Crystal record: Zr3Cu4SiGe (P-6)

This crystal was built from Hf3Cu4Si2 (P-62m) by replacing 50% of the Si by Ge in an ordered pattern, then replacing Hf by Zr.

How was it computed?
We optimised the atoms and lattice with plane-wave r2SCAN in VASP, keeping the symmetry. We then ran the hybrid HSE06 (VASP) on the result. For comparison we relaxed it with the machine-learned potential PET-OMAD-S.

Computing times, on virtual CPUs of a shared Intel Xeon server
Method | k-points | One run
r2SCAN (VASP) | 6×6×8 | not given
r2SCAN (GPAW) | 6×6×8 | 2.4 min on 8 CPUs
SCAN (VASP) | 6×6×8 | not given
r2SCAN-L (VASP) | 6×6×8 | not given
HSE06 (VASP) | 6×6×8 | not given
PET-OMAD-S | n/a | under 1 s on 1 CPU
One run is the wall time to compute the 9-atom cell from scratch, at fixed geometry with those k-points, plus any analysis of its bands, orbitals and charges, which differs between methods. HSE06 (VASP) takes its exact exchange from every second k-point along each axis.

HSE06 tends to make a metal's bands too wide and its moments too large, so a GGA is often nearer to measurement. The density of states is a broadened average over interpolated bands, and can be 20% or more from the value at the Fermi level itself.

Where are the atoms?
Hexagonal, P-6 (No. 174), with a = 6.371 Å, c = 3.998 Å
Ge 1d (1/3, 2/3, 1/2)
Si 1f (2/3, 1/3, 1/2)
Cu 1a (0, 0, 0), 3k (0.2462, 0.2380, 1/2)
Zr 3j (0.4116, 0.0030, 0)

What does the calculation predict?
Property | r2SCAN | HSE06 | PET-OMAD-S
Formation energy (eV/atom) | −0.547 | n/a | −0.567
Volume per atom (Å³) | 15.61 | n/a | 15.28
Bulk modulus (GPa) | n/a | n/a | 135
Density of states at E_F (states/eV per atom) | 0.35 | 0.27 | n/a

It has no band gap in r2SCAN, and the states at the Fermi level are mainly Zr d and Cu d. It has none in HSE06 either.

What is known of its stability?
At 0 K, PET-OMAD-S finds no imaginary vibration in a supercell of 72 atoms.